Computed properties of Ag2B2S2TeSe (C2)

Ag2B2S2TeSe was modelled from CuBSSe (I212121) by replacing 50% of the Se by Te in an ordered pattern, then replacing Cu by Ag.

We optimised the atoms and lattice with plane-wave HSE06 in our DFT code, keeping the symmetry. For comparison we relaxed it with r2SCAN (our DFT code) and r2SCAN+SOC (our DFT code).

Computing times, on virtual CPUs of a shared AMD EPYC server
Method | k-points | One run
HSE06 (our DFT code) | 7×7×7 | 1.9 min on 6 CPUs
r2SCAN (our DFT code) | 7×7×7 | 2.4 min on 1 CPU
SCAN+rVV10 (VASP) | 7×7×7 | not given
r2SCAN+SOC (our DFT code) | 7×7×7 | 3.9 min on 2 CPUs
DD-RSH-CAM+SOC (our DFT code) | 4×4×4 | 8.2 min on 4 CPUs
One run is the wall time to compute the 8-atom cell from scratch, at fixed geometry with those k-points, plus any analysis of its bands, orbitals and charges, which differs between methods. One run of DD-RSH-CAM+SOC (our DFT code) leaves out the run for its permittivity.

The cell's proportions changed by 23% as it relaxed. The formation energy's elemental references include the S8 molecule.

Property | Method and value
Band gap (eV) | HSE06 gives 1.98, r2SCAN gives 1.47, r2SCAN+SOC gives 1.46
Formation energy (eV/atom) | HSE06 gives −0.170, r2SCAN gives −0.168, r2SCAN+SOC gives −0.164
Volume per atom (Å³) | HSE06 gives 18.51, r2SCAN gives 18.53, r2SCAN+SOC gives 18.52
Harmonic-mean electron mass (m_e) | r2SCAN gives 0.328
Harmonic-mean hole mass (m_e) | r2SCAN gives 0.54

In HSE06 the gap is indirect. PBEsol in our DFT code disagrees on the band gap, giving 0.93 eV.

At 0 K, PBEsol in our DFT code finds no imaginary vibration at the zone centre, though the machine-learned potential MACE-MPA-0 finds a vibration that is very soft or unstable.

The crystal is monoclinic, C2 (No. 5), with a = 10.327 Å, b = 5.489 Å, c = 6.100 Å, β = 121.1°. Its sites are B 4c (0.1382, 0.270, 0.399); S 4c (0.2344, 0.005, 0.633); Ag 4c (0.3416, 0.206, 0.074); Te 2a (0, 0.084, 0); Se 2b (0, 0.454, 1/2). Ag has 2 S at 2.57 to 2.82, 1 Se at 2.64 and 1 Te at 2.82 Å; B has 2 S at 1.91 to 1.93, 1 Se at 2.08 and 1 Te at 2.33 Å.